LaNiSn (P-62m)

LaNiSn was modelled from LaNiIn (P-62m) by replacing In by Sn.

The geometry is from r2SCAN (VASP, 450 eV cutoff) under symmetry constraints. Values from PBEsol (VASP), the machine-learned potential MACE-MPA-0 and vdW-DF2 (VASP) follow a separate relaxation.

Computing times, on virtual CPUs of a shared AMD EPYC server
Method | k-points | One run
r2SCAN (VASP) | 5×5×7 | 3.3 min on 8 CPUs
PBEsol (VASP) | 5×5×7 | 3.2 min on 2 CPUs
vdW-DF2 (VASP) | 5×5×7 | 3 min on 4 CPUs
TPSS (VASP) | 5×5×7 | 58 min on 2 CPUs
MACE-MPA-0 | n/a | under 1 s on 1 CPU
One run is the wall time to compute the 9-atom cell from scratch, at fixed geometry with those k-points, plus any analysis of its bands, orbitals and charges, which differs between methods.

The properties listed below are for a state with no moment on Ni. vdW-DF2 is the second nonlocal van der Waals functional, made for molecules. The density of states is a broadened average over interpolated bands, and can be 20% or more from the value at the Fermi level itself.

The crystal is hexagonal (P-62m). Its primitive cell in JSON:
{"lattice_angstrom": [[7.4796, 0.0, 0.0], [-3.7398, 6.4775, 0.0], [0.0, 0.0, 4.1102]], "species": ["Ni", "Ni", "Ni", "Sn", "Sn", "Sn", "La", "La", "La"], "fractional": [[0.0, 0.0, 0.0], [0.3333, 0.6667, 0.5], [0.6667, 0.3333, 0.5], [0.7559, 0.0, 0.5], [0.2441, 0.2441, 0.5], [0.0, 0.7559, 0.5], [0.4172, 0.0, 0.0], [0.5828, 0.5828, 0.0], [0.0, 0.4172, 0.0]]}

Method | Formation energy (eV/atom) | Volume per atom (Å³) | Bulk modulus (GPa) | Density of states at E_F (states/eV per atom)
r2SCAN | −0.655 | 22.13 | n/a | 0.31
PBEsol | −0.676 | 21.35 | n/a | 0.35
MACE-MPA-0 | −0.633 | 22.24 | 72 | n/a
vdW-DF2 | −0.571 | 24.62 | n/a | 0.41

It has no band gap in r2SCAN, and the states at the Fermi level are mainly Ni d and La d. PBEsol in the program GPAW has no result, as it didn't converge within the allowed steps. LDA in the program GPAW has no result, as it didn't converge within the allowed steps.

At 0 K, MACE-MPA-0 finds no imaginary vibration in a supercell of 18 atoms.